Relaxed structures: VMo7

In VMo7, one Mo atom in 28 (site 2 of 4) was replaced by Cr, Fe or W. All runs used one cell of 32 atoms, in which the atoms and the lattice relaxed.

VMo7 (P4/mmm), relaxed in PBEsol:
{"group": "P4/mmm", "cell": {"a": 4.394, "c": 6.219}, "sites": [["Mo", "1b", 0, 0, 0.5], ["Mo", "1c", 0.5, 0.5, 0], ["Mo", "1d", 0.5, 0.5, 0.5], ["Mo", "4i", 0, 0.5, 0.2475], ["V", "1a", 0, 0, 0]]}

VMo7 (P4/mmm), relaxed in HSE06:
{"group": "P4/mmm", "cell": {"a": 4.402, "c": 6.229}, "sites": [["Mo", "1b", 0, 0, 0.5], ["Mo", "1c", 0.5, 0.5, 0], ["Mo", "1d", 0.5, 0.5, 0.5], ["Mo", "4i", 0, 0.5, 0.2477], ["V", "1a", 0, 0, 0]]}

VMo7 (P4/mmm), relaxed in HISS:
{"group": "P4/mmm", "cell": {"a": 4.395, "c": 6.217}, "sites": [["Mo", "1b", 0, 0, 0.5], ["Mo", "1c", 0.5, 0.5, 0], ["Mo", "1d", 0.5, 0.5, 0.5], ["Mo", "4i", 0, 0.5, 0.2478], ["V", "1a", 0, 0, 0]]}

Cr substituting for Mo (site 2 of 4) in VMo7 (P4/mmm), 1 in 28, relaxed in PBEsol:
{"group": "I4/mmm", "cell": {"a": 8.766, "c": 12.399}, "sites": [["Cr", "2b", 0, 0, 0.5], ["Mo", "2a", 0, 0, 0], ["Mo", "4c", 0, 0.5, 0], ["Mo", "4d", 0, 0.5, 0.25], ["Mo", "4e", 0, 0, 0.2515], ["Mo", "8f", 0.25, 0.25, 0.25], ["Mo", "16n", 0, 0.2475, 0.3776], ["Mo", "16n", 0, 0.2504, 0.124], ["V", "8h", 0.2485, 0.2485, 0.5]]}

Cr substituting for Mo (site 2 of 4) in VMo7 (P4/mmm), 1 in 28, relaxed in r2SCAN:
{"group": "I4/mmm", "cell": {"a": 8.825, "c": 12.482}, "sites": [["Cr", "2a", 0, 0, 0], ["Mo", "2b", 0, 0, 0.5], ["Mo", "4c", 0, 0.5, 0], ["Mo", "4d", 0, 0.5, 0.25], ["Mo", "4e", 0, 0, 0.2484], ["Mo", "8f", 0.25, 0.25, 0.25], ["Mo", "16n", 0, 0.2474, 0.1224], ["Mo", "16n", 0, 0.2505, 0.3759], ["V", "8h", 0.2485, 0.2485, 0]]}

Fe substituting for Mo (site 2 of 4) in VMo7 (P4/mmm), 1 in 28, spin-polarized, relaxed in PBEsol:
{"group": "I4/mmm", "cell": {"a": 8.769, "c": 12.39}, "sites": [["Fe", "2b", 0, 0, 0.5], ["Mo", "2a", 0, 0, 0], ["Mo", "4c", 0, 0.5, 0], ["Mo", "4d", 0, 0.5, 0.25], ["Mo", "4e", 0, 0, 0.2525], ["Mo", "8f", 0.25, 0.25, 0.25], ["Mo", "16n", 0, 0.2485, 0.3774], ["Mo", "16n", 0, 0.2503, 0.124], ["V", "8h", 0.2482, 0.2482, 0.5]]}

Fe substituting for Mo (site 2 of 4) in VMo7 (P4/mmm), 1 in 28, spin-polarized, relaxed in r2SCAN:
{"group": "I4/mmm", "cell": {"a": 8.833, "c": 12.48}, "sites": [["Fe", "2b", 0, 0, 0.5], ["Mo", "2a", 0, 0, 0], ["Mo", "4c", 0, 0.5, 0], ["Mo", "4d", 0, 0.5, 0.25], ["Mo", "4e", 0, 0, 0.2525], ["Mo", "8f", 0.25, 0.25, 0.25], ["Mo", "16n", 0, 0.2492, 0.3768], ["Mo", "16n", 0, 0.2501, 0.124], ["V", "8h", 0.2481, 0.2481, 0.5]]}

W substituting for Mo (site 2 of 4) in VMo7 (P4/mmm), 1 in 28, relaxed in PBEsol:
{"group": "I4/mmm", "cell": {"a": 8.792, "c": 12.441}, "sites": [["Mo", "2a", 0, 0, 0], ["Mo", "4c", 0, 0.5, 0], ["Mo", "4d", 0, 0.5, 0.25], ["Mo", "4e", 0, 0, 0.25], ["Mo", "8f", 0.25, 0.25, 0.25], ["Mo", "16n", 0, 0.2499, 0.1237], ["Mo", "16n", 0, 0.2504, 0.3761], ["V", "8h", 0.2499, 0.2499, 0.5], ["W", "2b", 0, 0, 0.5]]}

W substituting for Mo (site 2 of 4) in VMo7 (P4/mmm), 1 in 28, relaxed in r2SCAN:
{"group": "I4/mmm", "cell": {"a": 8.85, "c": 12.524}, "sites": [["Mo", "2a", 0, 0, 0], ["Mo", "4c", 0, 0.5, 0], ["Mo", "4d", 0, 0.5, 0.25], ["Mo", "4e", 0, 0, 0.2501], ["Mo", "8f", 0.25, 0.25, 0.25], ["Mo", "16n", 0, 0.2499, 0.1238], ["Mo", "16n", 0, 0.2503, 0.376], ["V", "8h", 0.2498, 0.2498, 0.5], ["W", "2b", 0, 0, 0.5]]}

W substituting for Mo (site 2 of 4) in VMo7 (P4/mmm), 1 in 28, relaxed in HSE06:
{"group": "I4/mmm", "cell": {"a": 8.808, "c": 12.462}, "sites": [["Mo", "2a", 0, 0, 0], ["Mo", "4c", 0, 0.5, 0], ["Mo", "4d", 0, 0.5, 0.25], ["Mo", "4e", 0, 0, 0.25], ["Mo", "8f", 0.25, 0.25, 0.25], ["Mo", "16n", 0, 0.2499, 0.1238], ["Mo", "16n", 0, 0.2505, 0.3759], ["V", "8h", 0.2498, 0.2498, 0.5], ["W", "2b", 0, 0, 0.5]]}

W substituting for Mo (site 2 of 4) in VMo7 (P4/mmm), 1 in 28, relaxed in HISS:
{"group": "I4/mmm", "cell": {"a": 8.794, "c": 12.439}, "sites": [["Mo", "2b", 0, 0, 0.5], ["Mo", "4c", 0, 0.5, 0], ["Mo", "4d", 0, 0.5, 0.25], ["Mo", "4e", 0, 0, 0.2499], ["Mo", "8f", 0.25, 0.25, 0.25], ["Mo", "16n", 0, 0.2499, 0.3762], ["Mo", "16n", 0, 0.2505, 0.1242], ["V", "8h", 0.2498, 0.2498, 0], ["W", "2a", 0, 0, 0]]}
